Relaxed structures: AgFeF4

A uniaxial stress strained AgFeF4 along [100]. Positive strain is tensile. Indices refer to the conventional cell of the ordered crystal (Cmmm). The atoms and the rest of the lattice relaxed, so that the only stress is the imposed one.

AgFeF4 (Cmmm), -0.5% uniaxial strain along [100], spin-polarized, relaxed in PBEsol (GPAW):
{"group": "Cmmm", "cell": {"a": 7.269, "b": 7.408, "c": 3.134}, "sites": [["Ag", "2c", 0, 0.5, 0.5], ["F", "4g", 0.2406, 0.5, 0], ["F", "4j", 0, 0.1711, 0.5], ["Fe", "2a", 0, 0, 0]]}

AgFeF4 (Cmmm), -1% uniaxial strain along [100], spin-polarized, relaxed in PBEsol (GPAW):
{"group": "Cmmm", "cell": {"a": 7.233, "b": 7.415, "c": 3.142}, "sites": [["Ag", "2c", 0, 0.5, 0.5], ["F", "4g", 0.2396, 0.5, 0], ["F", "4j", 0, 0.1705, 0.5], ["Fe", "2a", 0, 0, 0]]}

AgFeF4 (Cmmm), -1.5% uniaxial strain along [100], spin-polarized, relaxed in PBEsol (GPAW):
{"group": "Cmmm", "cell": {"a": 7.196, "b": 7.42, "c": 3.15}, "sites": [["Ag", "2c", 0, 0.5, 0.5], ["F", "4g", 0.2385, 0.5, 0], ["F", "4j", 0, 0.1701, 0.5], ["Fe", "2a", 0, 0, 0]]}

AgFeF4 (Cmmm), -1.5% uniaxial strain along [100], other dimensions held, spin-polarized, relaxed in PBEsol (GPAW):
{"group": "Cmmm", "cell": {"a": 7.196, "b": 7.404, "c": 3.126}, "sites": [["Ag", "2c", 0, 0.5, 0.5], ["F", "4g", 0.2388, 0.5, 0], ["F", "4j", 0, 0.1713, 0.5], ["Fe", "2a", 0, 0, 0]]}
